Relaxed structures: Ag3TeO3F3

In Ag3TeO3F3, every Ag atom was replaced by Cu or Au. Each began in the structure of Ag3TeO3F3, and the atoms and the lattice relaxed within its symmetry.

Ag3TeO3F3 (R3), relaxed in r2SCAN-L (VASP):
{"group": "R3", "cell": {"a": 5.974, "c": 13.827}, "sites": [["Ag", "3a", 0, 0, 0.0117], ["Ag", "3a", 0, 0, 0.2278], ["Ag", "3a", 0, 0, 0.4678], ["F", "9b", 0.1022, 0.6952, 0.3108], ["O", "9b", 0.0342, 0.4033, 0.4688], ["Te", "3a", 0, 0, 0.7447]]}

Ag3TeO3F3 (R3), relaxed in HSE06 (our DFT code) (doubtful: it relaxed to a cell whose proportions differ from the given one's by over 8%):
{"group": "R3", "cell": {"a": 5.918, "c": 15.193}, "sites": [["Ag", "3a", 0, 0, 0.5248], ["Ag", "3a", 0, 0, 0.7809], ["Ag", "3a", 0, 0, 0.9745], ["F", "9b", 0.0376, 0.7762, 0.3492], ["O", "9b", 0.0751, 0.3696, 0.8736], ["Te", "3a", 0, 0, 0.2604]]}

Ag3TeO3F3 (R3), relaxed in CAM-B3LYP (VASP) (doubtful: it relaxed to a cell whose proportions differ from the given one's by over 8%):
{"group": "R3", "cell": {"a": 5.908, "c": 14.936}, "sites": [["Ag", "3a", 0, 0, 0.5217], ["Ag", "3a", 0, 0, 0.7784], ["Ag", "3a", 0, 0, 0.9779], ["F", "9b", 0.0347, 0.7747, 0.3506], ["O", "9b", 0.0741, 0.3694, 0.8733], ["Te", "3a", 0, 0, 0.2596]]}

Cu3TeO3F3 (R3), spin-polarized, unstable to distortion according to a learned potential, relaxed in PBEsol (our DFT code):
{"group": "R3", "cell": {"a": 5.333, "c": 14.783}, "sites": [["Cu", "3a", 0, 0, 0.5289], ["Cu", "3a", 0, 0, 0.776], ["Cu", "3a", 0, 0, 0.9563], ["F", "9b", 0.0097, 0.6297, 0.3619], ["O", "9b", 0.0084, 0.3688, 0.5329], ["Te", "3a", 0, 0, 0.2635]]}

Cu3TeO3F3 (R3), spin-polarized, unstable to distortion according to a learned potential, relaxed in r2SCAN+rVV10 (our DFT code):
{"group": "R3", "cell": {"a": 5.342, "c": 14.689}, "sites": [["Cu", "3a", 0, 0, 0.0424], ["Cu", "3a", 0, 0, 0.2247], ["Cu", "3a", 0, 0, 0.4738], ["F", "9b", 0.06, 0.7184, 0.9707], ["O", "9b", 0.0376, 0.3375, 0.8002], ["Te", "3a", 0, 0, 0.7374]]}

Au3TeO3F3 (R3), unstable to distortion according to a learned potential, relaxed in PBEsol (our DFT code):
{"group": "R3", "cell": {"a": 6.034, "c": 15.785}, "sites": [["Au", "3a", 0, 0, 0.5576], ["Au", "3a", 0, 0, 0.728], ["Au", "3a", 0, 0, 0.8947], ["F", "9b", 0.1023, 0.6941, 0.0288], ["O", "9b", 0.0033, 0.2817, 0.2207], ["Te", "3a", 0, 0, 0.2807]]}

Au3TeO3F3 (R3), unstable to distortion according to a learned potential, relaxed in r2SCAN-L (VASP):
{"group": "R3", "cell": {"a": 6.112, "c": 15.141}, "sites": [["Au", "3a", 0, 0, 0.5473], ["Au", "3a", 0, 0, 0.7271], ["Au", "3a", 0, 0, 0.9035], ["F", "9b", 0.1084, 0.6951, 0.0323], ["O", "9b", 0.0022, 0.2741, 0.2183], ["Te", "3a", 0, 0, 0.2794]]}

Au3TeO3F3 (R3), unstable to distortion according to a learned potential, relaxed in r2SCAN+rVV10 (our DFT code):
{"group": "R3", "cell": {"a": 6.055, "c": 14.732}, "sites": [["Au", "3a", 0, 0, 0.0959], ["Au", "3a", 0, 0, 0.2741], ["Au", "3a", 0, 0, 0.455], ["F", "9b", 0.0347, 0.779, 0.6324], ["O", "9b", 0.0618, 0.3925, 0.4495], ["Te", "3a", 0, 0, 0.7203]]}

Au3TeO3F3 (R3), unstable to distortion according to a learned potential, relaxed in HSE06 (our DFT code):
{"group": "R3", "cell": {"a": 6.084, "c": 16.384}, "sites": [["Au", "3a", 0, 0, 0.5618], ["Au", "3a", 0, 0, 0.7316], ["Au", "3a", 0, 0, 0.896], ["F", "9b", 0.1046, 0.684, 0.0233], ["O", "9b", 0.0022, 0.2705, 0.2237], ["Te", "3a", 0, 0, 0.2789]]}

Au3TeO3F3 (R3), unstable to distortion according to a learned potential, relaxed in CAM-B3LYP (VASP):
{"group": "R3", "cell": {"a": 6.099, "c": 15.998}, "sites": [["Au", "3a", 0, 0, 0.5534], ["Au", "3a", 0, 0, 0.7291], ["Au", "3a", 0, 0, 0.8994], ["F", "9b", 0.1022, 0.6767, 0.0259], ["O", "9b", 0.0659, 0.3986, 0.8904], ["Te", "3a", 0, 0, 0.2784]]}

Au3TeO3F3 (R3), held on the lattice of Ag3TeO3F3, relaxed in r2SCAN (our DFT code):
{"group": "R3", "cell": {"a": 5.958, "c": 13.822}, "sites": [["Au", "3a", 0, 0, 0.0806], ["Au", "3a", 0, 0, 0.2685], ["Au", "3a", 0, 0, 0.4585], ["F", "9b", 0.0389, 0.7788, 0.6294], ["O", "9b", 0.0003, 0.2738, 0.7902], ["Te", "3a", 0, 0, 0.7241]]}

Au3TeO3F3 (R3), held on the lattice of Ag3TeO3F3, relaxed in PBEsol (our DFT code):
{"group": "R3", "cell": {"a": 5.889, "c": 14.181}, "sites": [["Au", "3a", 0, 0, 0.092], ["Au", "3a", 0, 0, 0.2742], ["Au", "3a", 0, 0, 0.4585], ["F", "9b", 0.052, 0.7794, 0.6274], ["O", "9b", 0.0563, 0.3886, 0.4548], ["Te", "3a", 0, 0, 0.7195]]}

Au3TeO3F3 (R3), held on the lattice of Ag3TeO3F3, relaxed in HSE06 (our DFT code):
{"group": "R3", "cell": {"a": 5.918, "c": 15.194}, "sites": [["Au", "3a", 0, 0, 0.0975], ["Au", "3a", 0, 0, 0.2718], ["Au", "3a", 0, 0, 0.4509], ["F", "9b", 0.0388, 0.7788, 0.6353], ["O", "9b", 0.0652, 0.3961, 0.4484], ["Te", "3a", 0, 0, 0.7196]]}
